Relaxed structures: TiSe

Films of TiSe with (010) faces were cut to different thicknesses. Each has the bulk's composition, and bare surfaces. The in-plane lattice was held at the bulk's, and all atoms relaxed.

The (010) surface of TiSe (Pnma), 3.4 Å film, relaxed in PBEsol (GPAW):
8
Lattice="6.174 0 0 0 6.4045 0 0 0 14.7047" pbc="T T F"
Se 3.087 1.601 6.125
Se 0 4.803 6.125
Ti 1.543 0 7.352
Ti 4.631 0 7.352
Ti 1.544 3.202 7.352
Ti 4.63 3.202 7.352
Se 0 1.601 8.579
Se 3.087 4.803 8.579

The (010) surface of TiSe (Pnma), 5.1 Å film, relaxed in PBEsol (GPAW):
12
Lattice="6.174 0 0 0 6.4045 0 0 0 16.4094" pbc="T T F"
Se 2.734 1.51 6.253
Se 0.353 4.712 6.253
Ti 4.783 0.03 6.863
Ti 4.478 3.232 6.863
Se 5.903 1.747 8.205
Ti 1.9 3.002 8.205
Se 3.358 4.949 8.205
Ti 1.187 6.205 8.205
Ti 4.783 0.03 9.546
Ti 4.478 3.232 9.546
Se 2.734 1.51 10.156
Se 0.353 4.712 10.156

The (010) surface of TiSe (Pnma), 6.8 Å film, relaxed in PBEsol (GPAW):
16
Lattice="6.174 0 0 0 6.4045 0 0 0 18.1141" pbc="T T F"
Se 2.804 1.532 6.234
Se 0.283 4.734 6.234
Ti 4.768 0.047 6.986
Ti 4.493 3.249 6.986
Ti 1.8 3.145 8.068
Ti 1.287 6.347 8.068
Se 5.795 1.765 8.375
Se 3.466 4.968 8.375
Se 2.708 1.437 9.739
Se 0.379 4.639 9.739
Ti 4.887 0.057 10.046
Ti 4.374 3.259 10.046
Ti 1.681 3.155 11.128
Ti 1.406 6.357 11.128
Se 5.891 1.671 11.88
Se 3.37 4.873 11.88
